Crystal record: YFe3Ni4O12 (Im-3)

The starting structure is that of YFe4Cu3O12 (Im-3), with Fe replaced by Ni, and Cu replaced by Fe.

VASP relaxed the atoms and the lattice in PBE+U, with PBE PAW potentials (O, Fe_pv, Ni_pv, Y_sv), a 520 eV cutoff, Gaussian smearing of 0.05 eV, U = 5.3 eV on Fe d, U = 6.2 eV on Ni d and 4×4×4 k-points along the computed cell's own vectors. r2SCAN was run once at that geometry, with no U, from the same starting spins. The spins are collinear and spin–orbit coupling is left out, so no moment has an orbital part. An atom's moment is the part within a sphere round it, so the atoms' moments needn't add up to the cell's. In a test, such moments on V to Ni lay typically 0.2 to 0.4 μB from measured ordered moments. In a test, a search of spin orders like the one below ended with antiparallel spins for three in four known antiferromagnets, and with parallel ones for seven in eight ferromagnets.

Computing times, on virtual CPUs of a shared server
Method | k-points | Work | Runs | Total CPU time
PBE+U (VASP) | 4×4×4 | 1 cell of 20 atoms, relaxed | 20 | 4.5 h
r2SCAN (VASP) | 4×4×4 | 1 cell of 20 atoms, fixed geometry | 1 | 14 min
A total includes any relaxation, mostly from another method's geometry, and further runs for band edges, spin states, other properties or references, whose cells and meshes can differ.

A machine-learned potential finds that the relaxed structure, once disturbed, distorts and gains about 23 meV per atom or more. In a metal, r2SCAN tends to overstate moments. The PBE+U formation energy is against the pure elements, each relaxed by the same method but with no U on Fe or Ni. It includes the fitted corrections of Wang et al. (2021) that the Materials Project uses: −0.687 eV for each O, −2.256 eV for each Fe and −2.541 eV for each Ni. In a test on known compounds, such values lay typically 0.05 eV per atom from measured enthalpies, and over 0.18 in one case of ten. It doesn't show whether the crystal is stable against other compounds.

The crystal is cubic (Im-3). Its 20-atom cell in fractional coordinates:
a, b, c = 6.411, 6.411, 6.411 Å; α, β, γ = 109.47°, 109.47°, 109.47°
O 0.168 0.8549 0.6869
O 0.832 0.1451 0.3131
O 0.832 0.519 0.6869
O 0.168 0.481 0.3131
O 0.8549 0.6869 0.168
O 0.1451 0.3131 0.832
O 0.519 0.6869 0.832
O 0.481 0.3131 0.168
O 0.6869 0.168 0.8549
O 0.3131 0.832 0.1451
O 0.6869 0.832 0.519
O 0.3131 0.168 0.481
Fe 0.5 0 0.5
Fe 0 0.5 0.5
Fe 0.5 0.5 0
Ni 0 0.5 0
Ni 0.5 0.5 0.5
Ni 0 0 0.5
Ni 0.5 0 0
Y 0 0 0

Spin moments in μB, in the same order of atoms:
PBE+U: 0.02 0.02 0.02 0.02 0.02 0.02 0.02 0.02 0.02 0.02 0.02 0.02 3.67 3.67 3.67 −1.65 −1.65 −1.65 −1.65 0.05
r2SCAN: 0.03 0.03 0.03 0.03 0.03 0.03 0.03 0.03 0.03 0.03 0.03 0.03 3.18 3.18 3.18 −1.32 −1.32 −1.32 −1.32 0.05

Property | Method and value
Net spin moment of the 20-atom cell | PBE+U gives 5.00 μB, r2SCAN gives 5.00 μB
Formation energy | PBE+U gives −1.512 eV/atom
Volume | PBE+U gives 10.14 Å³ per atom

In PBE+U the state given has antiparallel spins that don't cancel, and no gap or one of under 0.1 eV. Its spins started with sizes of 5 μB on Fe and 3 μB on Ni. The crystal was first relaxed from a start with parallel spins, and two other patterns of signs were then tried at that geometry. The lower lay 14 meV per atom of Fe or Ni below the first state, so it was relaxed in its turn and is the one given. The first had parallel spins, with a net moment of 19.00 μB for this cell. An order that wasn't tried may lie lower. The relaxation kept the symmetry of the atoms and their starting spins. Any distortions of under 0.02 Å were then averaged out.